Relaxed structures: KLiZnO2

In KLiZnO2, every K atom was replaced by Rb or Cs. Each began in the structure of KLiZnO2, and the atoms and the lattice relaxed within its symmetry.

KLiZnO2 (P3m1), relaxed in PBEsol (VASP):
{"group": "P3m1", "cell": {"a": 3.352, "c": 6.43}, "sites": [["K", "1a", 0, 0, 0.0001], ["Li", "1b", "1/3", "2/3", 0.3396], ["O", "1b", "1/3", "2/3", 0.6894], ["O", "1c", "2/3", "1/3", 0.2875], ["Zn", "1c", "2/3", "1/3", 0.5907]]}

KLiZnO2 (P3m1), relaxed in PBEsol+D3 (GPAW):
{"group": "P3m1", "cell": {"a": 3.333, "c": 6.349}, "sites": [["K", "1a", 0, 0, 0.0014], ["Li", "1b", "1/3", "2/3", 0.3393], ["O", "1b", "1/3", "2/3", 0.6899], ["O", "1c", "2/3", "1/3", 0.2856], ["Zn", "1c", "2/3", "1/3", 0.5911]]}

KLiZnO2 (P3m1), relaxed in TM (VASP):
{"group": "P3m1", "cell": {"a": 3.352, "c": 6.462}, "sites": [["K", "1a", 0, 0, 0.9975], ["Li", "1b", "1/3", "2/3", 0.3389], ["O", "1b", "1/3", "2/3", 0.692], ["O", "1c", "2/3", "1/3", 0.2876], ["Zn", "1c", "2/3", "1/3", 0.5913]]}

RbLiZnO2 (P3m1), relaxed in PBEsol (VASP):
{"group": "P3m1", "cell": {"a": 3.392, "c": 6.702}, "sites": [["Li", "1b", "1/3", "2/3", 0.3486], ["O", "1b", "1/3", "2/3", 0.6762], ["O", "1c", "2/3", "1/3", 0.2959], ["Rb", "1a", 0, 0, 0], ["Zn", "1c", "2/3", "1/3", 0.5866]]}

RbLiZnO2 (P3m1), relaxed in PBEsol+D3 (GPAW):
{"group": "P3m1", "cell": {"a": 3.368, "c": 6.647}, "sites": [["Li", "1b", "1/3", "2/3", 0.3482], ["O", "1b", "1/3", "2/3", 0.6764], ["O", "1c", "2/3", "1/3", 0.295], ["Rb", "1a", 0, 0, 0.001], ["Zn", "1c", "2/3", "1/3", 0.5867]]}

RbLiZnO2 (P3m1), relaxed in TM (VASP):
{"group": "P3m1", "cell": {"a": 3.391, "c": 6.755}, "sites": [["Li", "1b", "1/3", "2/3", 0.3485], ["O", "1b", "1/3", "2/3", 0.6784], ["O", "1c", "2/3", "1/3", 0.2966], ["Rb", "1a", 0, 0, 0.9974], ["Zn", "1c", "2/3", "1/3", 0.5864]]}

CsLiZnO2 (P3m1), relaxed in PBEsol (VASP):
{"group": "P3m1", "cell": {"a": 3.465, "c": 6.99}, "sites": [["Cs", "1a", 0, 0, 0.0015], ["Li", "1b", "1/3", "2/3", 0.3586], ["O", "1b", "1/3", "2/3", 0.6601], ["O", "1c", "2/3", "1/3", 0.3042], ["Zn", "1c", "2/3", "1/3", 0.5829]]}

CsLiZnO2 (P3m1), relaxed in PBEsol+D3 (GPAW):
{"group": "P3m1", "cell": {"a": 3.44, "c": 6.948}, "sites": [["Cs", "1a", 0, 0, 0.0019], ["Li", "1b", "1/3", "2/3", 0.3574], ["O", "1b", "1/3", "2/3", 0.6607], ["O", "1c", "2/3", "1/3", 0.304], ["Zn", "1c", "2/3", "1/3", 0.5833]]}

RbLiZnO2 (P3m1), held on the lattice of KLiZnO2, relaxed in r2SCAN (VASP):
{"group": "P3m1", "cell": {"a": 3.35, "c": 6.465}, "sites": [["Li", "1b", "1/3", "2/3", 0.3486], ["O", "1b", "1/3", "2/3", 0.6766], ["O", "1c", "2/3", "1/3", 0.2934], ["Rb", "1a", 0, 0, 0.9987], ["Zn", "1c", "2/3", "1/3", 0.59]]}

RbLiZnO2 (P3m1), held on the lattice of KLiZnO2, relaxed in PBEsol (VASP):
{"group": "P3m1", "cell": {"a": 3.352, "c": 6.43}, "sites": [["Li", "1b", "1/3", "2/3", 0.3472], ["O", "1b", "1/3", "2/3", 0.6794], ["O", "1c", "2/3", "1/3", 0.2918], ["Rb", "1a", 0, 0, 0.9985], ["Zn", "1c", "2/3", "1/3", 0.5903]]}

RbLiZnO2 (P3m1), held on the lattice of KLiZnO2, relaxed in PBEsol+D3 (GPAW):
{"group": "P3m1", "cell": {"a": 3.333, "c": 6.348}, "sites": [["Li", "1b", "1/3", "2/3", 0.3464], ["O", "1b", "1/3", "2/3", 0.68], ["O", "1c", "2/3", "1/3", 0.2909], ["Rb", "1a", 0, 0, 0.9986], ["Zn", "1c", "2/3", "1/3", 0.5913]]}

RbLiZnO2 (P3m1), held on the lattice of KLiZnO2, relaxed in TM (VASP):
{"group": "P3m1", "cell": {"a": 3.35, "c": 6.469}, "sites": [["Li", "1b", "1/3", "2/3", 0.3487], ["O", "1b", "1/3", "2/3", 0.6799], ["O", "1c", "2/3", "1/3", 0.2919], ["Rb", "1a", 0, 0, 0.9964], ["Zn", "1c", "2/3", "1/3", 0.5904]]}
